Relaxed structures: InAs

The outermost plane of As on both faces of a (110) film of InAs was replaced by N, P or Sb. The film has 8 atoms in its cell. They relaxed, at the in-plane lattice that an earlier step gave it.

A (110) film of InAs, about 9 Å thick, relaxed in PBE (VASP):
8
Lattice="6.1865 0 0 0 4.3745 0 0 0 19.5656" pbc="T T F"
As 3.113 2.187 6.221
In 1.832 0 7.021
In 4.484 2.187 8.53
As 6.037 0 8.774
As 2.944 2.187 10.792
In 1.391 0 11.036
In 4.926 2.187 12.545
As 0.02 0 13.345

A (110) film of InAs, about 9 Å thick, with N for the outermost As, relaxed in PBE (VASP):
8
Lattice="6.1865 0 0 0 4.3745 0 0 0 20.1238" pbc="T T F"
N 2.862 2.187 7.356
In 2.121 0 7.46
In 4.448 2.187 8.794
As 6.035 0 8.925
As 2.942 2.187 11.199
In 1.354 0 11.329
In 5.215 2.187 12.664
N 5.956 0 12.767

A (110) film of InAs, about 9 Å thick, with P for the outermost As, relaxed in PBE (VASP):
8
Lattice="6.1865 0 0 0 4.3745 0 0 0 20.1238" pbc="T T F"
P 3.073 2.187 6.652
In 1.878 0 7.328
In 4.479 2.187 8.816
As 6.035 0 9.031
As 2.942 2.187 11.093
In 1.386 0 11.308
In 4.972 2.187 12.796
P 6.167 0 13.472

A (110) film of InAs, about 9 Å thick, with Sb for the outermost As, relaxed in PBE (VASP):
8
Lattice="6.1865 0 0 0 4.3745 0 0 0 20.1238" pbc="T T F"
Sb 3.166 2.187 6.24
In 1.744 0 7.261
In 4.509 2.187 8.781
As 6.048 0 9.102
As 2.954 2.187 11.022
In 1.416 0 11.342
In 4.837 2.187 12.862
Sb 0.072 0 13.884
